Relaxed structures: NiSi

The Si and Ni atoms of NiSi were arranged in different patterns on the sites that they share. All patterns used one cell of 8 atoms, and the atoms and the lattice relaxed.

NiSi (Pmmm), relaxed in r2SCAN (VASP):
{"group": "Pmmm", "cell": {"a": 2.585, "b": 2.588, "c": 3.267}, "sites": [["Ni", "1g", 0, 0.5, 0.5], ["Si", "1b", 0.5, 0, 0]]}

NiSi (Pmmm), relaxed in PBEsol (VASP):
{"group": "Pmmm", "cell": {"a": 2.609, "b": 2.617, "c": 3.222}, "sites": [["Ni", "1c", 0, 0, 0.5], ["Si", "1f", 0.5, 0.5, 0]]}

NiSi (C2/c), unstable to distortion according to a learned potential, relaxed in r2SCAN (VASP):
{"group": "C2/c", "cell": {"a": 4.674, "b": 10.49, "c": 4.167, "beta": 119.25}, "sites": [["Ni", "4e", 0, 0.1818, 0.75], ["Ni", "4e", 0, 0.4337, 0.75], ["Si", "4e", 0, 0.0611, 0.25], ["Si", "4e", 0, 0.3221, 0.25]]}

NiSi (C2/c), unstable to distortion according to a learned potential, relaxed in PBEsol (VASP):
{"group": "C2/c", "cell": {"a": 4.674, "b": 10.519, "c": 4.165, "beta": 119.19}, "sites": [["Ni", "4e", 0, 0.1826, 0.75], ["Ni", "4e", 0, 0.4332, 0.75], ["Si", "4e", 0, 0.0612, 0.25], ["Si", "4e", 0, 0.3223, 0.25]]}

NiSi (C2), unstable to distortion according to a learned potential, relaxed in r2SCAN (VASP):
{"group": "C2", "cell": {"a": 5.003, "b": 10.083, "c": 4.157, "beta": 121.73}, "sites": [["Ni", "2a", 0, 0.1736, 0], ["Ni", "2b", 0, 0.3135, 0.5], ["Ni", "2b", 0, 0.5614, 0.5], ["Ni", "2b", 0, 0.8271, 0.5], ["Si", "2a", 0, 0.4133, 0], ["Si", "2a", 0, 0.6897, 0], ["Si", "2a", 0, 0.9413, 0], ["Si", "2b", 0, 0.0781, 0.5]]}

NiSi (C2), unstable to distortion according to a learned potential, relaxed in PBEsol (VASP):
{"group": "C2", "cell": {"a": 4.992, "b": 10.131, "c": 4.157, "beta": 121.66}, "sites": [["Ni", "2a", 0, 0.1741, 0], ["Ni", "2b", 0, 0.3145, 0.5], ["Ni", "2b", 0, 0.5614, 0.5], ["Ni", "2b", 0, 0.8247, 0.5], ["Si", "2a", 0, 0.4126, 0], ["Si", "2a", 0, 0.6901, 0], ["Si", "2a", 0, 0.9416, 0], ["Si", "2b", 0, 0.079, 0.5]]}
